Relaxed structures: Pb2BiTaO6

Shear strain was applied to Pb2BiTaO6 between [001] and [100]. The strain is the decrease of the right angle between them, in hundredths of a radian. Indices refer to the conventional cell of the ordered crystal (Amm2). Only the atoms relaxed in the strained cells.

Pb2BiTaO6 (Amm2), unstable to distortion according to a learned potential, relaxed in r2SCAN (our DFT code):
{"group": "Amm2", "cell": {"a": 8.053, "b": 6.396, "c": 6.548}, "sites": [["Bi", "2b", 0.5, 0, 0.4961], ["O", "4c", 0.2198, 0, 0.5855], ["O", "4d", 0, 0.2295, 0.3056], ["O", "4e", 0.5, 0.2062, 0.8037], ["Pb", "4c", 0.269, 0, 0.9274], ["Ta", "2a", 0, 0, 0.4737]]}

Pb2BiTaO6 (Amm2), unstable to distortion according to a learned potential, relaxed in LDA (our DFT code):
{"group": "Amm2", "cell": {"a": 7.999, "b": 6.284, "c": 6.339}, "sites": [["Bi", "2b", 0.5, 0, 0.495], ["O", "4c", 0.2213, 0, 0.584], ["O", "4d", 0, 0.2339, 0.2999], ["O", "4e", 0.5, 0.2028, 0.8038], ["Pb", "4c", 0.268, 0, 0.9345], ["Ta", "2a", 0, 0, 0.4748]]}

Pb2BiTaO6 (Amm2), unstable to distortion according to a learned potential, relaxed in rSCAN (VASP):
{"group": "Amm2", "cell": {"a": 8.051, "b": 6.362, "c": 6.518}, "sites": [["Bi", "2b", 0.5, 0, 0.4975], ["O", "4c", 0.2207, 0, 0.5844], ["O", "4d", 0, 0.2322, 0.3052], ["O", "4e", 0.5, 0.2051, 0.8034], ["Pb", "4c", 0.2692, 0, 0.928], ["Ta", "2a", 0, 0, 0.4745]]}

Pb2BiTaO6 (Amm2), +1.12% shear strain between [001] and [100], relaxed in r2SCAN (our DFT code):
{"group": "Cm", "cell": {"a": 6.549, "b": 6.395, "c": 8.053, "beta": 90.64}, "sites": [["Bi", "2a", 0.0039, 0.5, 0.5004], ["O", "2a", 0.4128, 0, 0.7824], ["O", "2a", 0.416, 0, 0.2218], ["O", "4b", 0.1943, 0.2705, 0.0046], ["O", "4b", 0.1966, 0.2063, 0.4984], ["Pb", "2a", 0.0725, 0, 0.2625], ["Pb", "2a", 0.0726, 0, 0.7246], ["Ta", "2a", 0.0263, 0.5, 0.0023]]}

Pb2BiTaO6 (Amm2), +1.12% shear strain between [001] and [100], relaxed in PBEsol (VASP):
{"group": "Cm", "cell": {"a": 6.519, "b": 6.33, "c": 8.067, "beta": 90.64}, "sites": [["Bi", "2a", 0.0018, 0.5, 0.5007], ["O", "2a", 0.4143, 0, 0.7815], ["O", "2a", 0.4176, 0, 0.2225], ["O", "4b", 0.1961, 0.2067, 0.4985], ["O", "4b", 0.1964, 0.267, 0.0044], ["Pb", "2a", 0.0708, 0, 0.7257], ["Pb", "2a", 0.0711, 0, 0.2614], ["Ta", "2a", 0.0253, 0.5, 0.0023]]}

Pb2BiTaO6 (Amm2), +1.12% shear strain between [001] and [100], relaxed in LDA (our DFT code):
{"group": "Cm", "cell": {"a": 6.339, "b": 6.284, "c": 7.998, "beta": 90.64}, "sites": [["Bi", "2a", 0.0051, 0.5, 0.5011], ["O", "2a", 0.4137, 0, 0.7811], ["O", "2a", 0.4182, 0, 0.2235], ["O", "4b", 0.1963, 0.2029, 0.4981], ["O", "4b", 0.2002, 0.2661, 0.0044], ["Pb", "2a", 0.0651, 0, 0.7255], ["Pb", "2a", 0.0658, 0, 0.2615], ["Ta", "2a", 0.0252, 0.5, 0.0023]]}

Pb2BiTaO6 (Amm2), +1.12% shear strain between [001] and [100], relaxed in rSCAN (VASP):
{"group": "Cm", "cell": {"a": 6.519, "b": 6.362, "c": 8.051, "beta": 90.64}, "sites": [["Bi", "2a", 0.0025, 0.5, 0.5007], ["O", "2a", 0.4138, 0, 0.7814], ["O", "2a", 0.4172, 0, 0.2227], ["O", "4b", 0.1948, 0.2678, 0.0046], ["O", "4b", 0.1968, 0.2053, 0.4983], ["Pb", "2a", 0.0718, 0, 0.7244], ["Pb", "2a", 0.072, 0, 0.2628], ["Ta", "2a", 0.0255, 0.5, 0.0023]]}

Pb2BiTaO6 (Amm2), +2.25% shear strain between [001] and [100], relaxed in r2SCAN (our DFT code):
{"group": "Cm", "cell": {"a": 6.55, "b": 6.395, "c": 8.053, "beta": 91.29}, "sites": [["Bi", "2a", 0.0041, 0.5, 0.5009], ["O", "2a", 0.4111, 0, 0.7845], ["O", "2a", 0.4175, 0, 0.2237], ["O", "4b", 0.1944, 0.2705, 0.0086], ["O", "4b", 0.1968, 0.2065, 0.4969], ["Pb", "2a", 0.0722, 0, 0.2568], ["Pb", "2a", 0.0725, 0, 0.7188], ["Ta", "2a", 0.0262, 0.5, 0.0044]]}

Pb2BiTaO6 (Amm2), +2.25% shear strain between [001] and [100], relaxed in PBEsol (VASP):
{"group": "Cm", "cell": {"a": 6.519, "b": 6.33, "c": 8.067, "beta": 91.29}, "sites": [["Bi", "2a", 0.002, 0.5, 0.5015], ["O", "2a", 0.4125, 0, 0.7835], ["O", "2a", 0.4191, 0, 0.2242], ["O", "4b", 0.1964, 0.267, 0.0082], ["O", "4b", 0.1965, 0.207, 0.4971], ["Pb", "2a", 0.0705, 0, 0.72], ["Pb", "2a", 0.0709, 0, 0.2559], ["Ta", "2a", 0.0251, 0.5, 0.0043]]}

Pb2BiTaO6 (Amm2), +2.25% shear strain between [001] and [100], relaxed in LDA (our DFT code):
{"group": "Cm", "cell": {"a": 6.34, "b": 6.284, "c": 7.999, "beta": 91.29}, "sites": [["Bi", "2a", 0.0053, 0.5, 0.5021], ["O", "2a", 0.4113, 0, 0.7832], ["O", "2a", 0.4202, 0, 0.2255], ["O", "4b", 0.1966, 0.2031, 0.4964], ["O", "4b", 0.2002, 0.2662, 0.0081], ["Pb", "2a", 0.0645, 0, 0.7196], ["Pb", "2a", 0.0659, 0, 0.256], ["Ta", "2a", 0.025, 0.5, 0.0045]]}

Pb2BiTaO6 (Amm2), +2.25% shear strain between [001] and [100], relaxed in rSCAN (VASP):
{"group": "Cm", "cell": {"a": 6.519, "b": 6.362, "c": 8.052, "beta": 91.29}, "sites": [["Bi", "2a", 0.0027, 0.5, 0.5014], ["O", "2a", 0.412, 0, 0.7834], ["O", "2a", 0.4186, 0, 0.2245], ["O", "4b", 0.1948, 0.2678, 0.0086], ["O", "4b", 0.1972, 0.2055, 0.4967], ["Pb", "2a", 0.0714, 0, 0.7185], ["Pb", "2a", 0.072, 0, 0.2571], ["Ta", "2a", 0.0254, 0.5, 0.0044]]}

Pb2BiTaO6 (Amm2), +3.38% shear strain between [001] and [100], relaxed in r2SCAN (our DFT code):
{"group": "Cm", "cell": {"a": 6.55, "b": 6.395, "c": 8.054, "beta": 91.94}, "sites": [["Bi", "2a", 0.0044, 0.5, 0.5014], ["O", "2a", 0.4093, 0, 0.7863], ["O", "2a", 0.4189, 0, 0.2253], ["O", "4b", 0.1944, 0.2705, 0.0118], ["O", "4b", 0.1972, 0.2068, 0.4954], ["Pb", "2a", 0.0718, 0, 0.2523], ["Pb", "2a", 0.0723, 0, 0.714], ["Ta", "2a", 0.026, 0.5, 0.0063]]}

Pb2BiTaO6 (Amm2), +3.38% shear strain between [001] and [100], relaxed in PBEsol (VASP):
{"group": "Cm", "cell": {"a": 6.519, "b": 6.33, "c": 8.068, "beta": 91.94}, "sites": [["Bi", "2a", 0.0023, 0.5, 0.5023], ["O", "2a", 0.4106, 0, 0.7852], ["O", "2a", 0.4206, 0, 0.2258], ["O", "4b", 0.1965, 0.2672, 0.0113], ["O", "4b", 0.1969, 0.2073, 0.4957], ["Pb", "2a", 0.0701, 0, 0.715], ["Pb", "2a", 0.0707, 0, 0.2514], ["Ta", "2a", 0.0249, 0.5, 0.0062]]}

Pb2BiTaO6 (Amm2), +3.38% shear strain between [001] and [100], relaxed in LDA (our DFT code):
{"group": "Cm", "cell": {"a": 6.34, "b": 6.284, "c": 7.999, "beta": 91.94}, "sites": [["Bi", "2a", 0.0056, 0.5, 0.5032], ["O", "2a", 0.4089, 0, 0.7851], ["O", "2a", 0.4221, 0, 0.2274], ["O", "4b", 0.1971, 0.2034, 0.4947], ["O", "4b", 0.2003, 0.2664, 0.0112], ["Pb", "2a", 0.0639, 0, 0.7145], ["Pb", "2a", 0.066, 0, 0.2515], ["Ta", "2a", 0.0248, 0.5, 0.0065]]}

Pb2BiTaO6 (Amm2), +3.38% shear strain between [001] and [100], relaxed in rSCAN (VASP):
{"group": "Cm", "cell": {"a": 6.52, "b": 6.362, "c": 8.052, "beta": 91.94}, "sites": [["Bi", "2a", 0.003, 0.5, 0.5021], ["O", "2a", 0.4101, 0, 0.7852], ["O", "2a", 0.42, 0, 0.2261], ["O", "4b", 0.1948, 0.2679, 0.0119], ["O", "4b", 0.1976, 0.2058, 0.4952], ["Pb", "2a", 0.0709, 0, 0.7135], ["Pb", "2a", 0.0718, 0, 0.2525], ["Ta", "2a", 0.0251, 0.5, 0.0063]]}
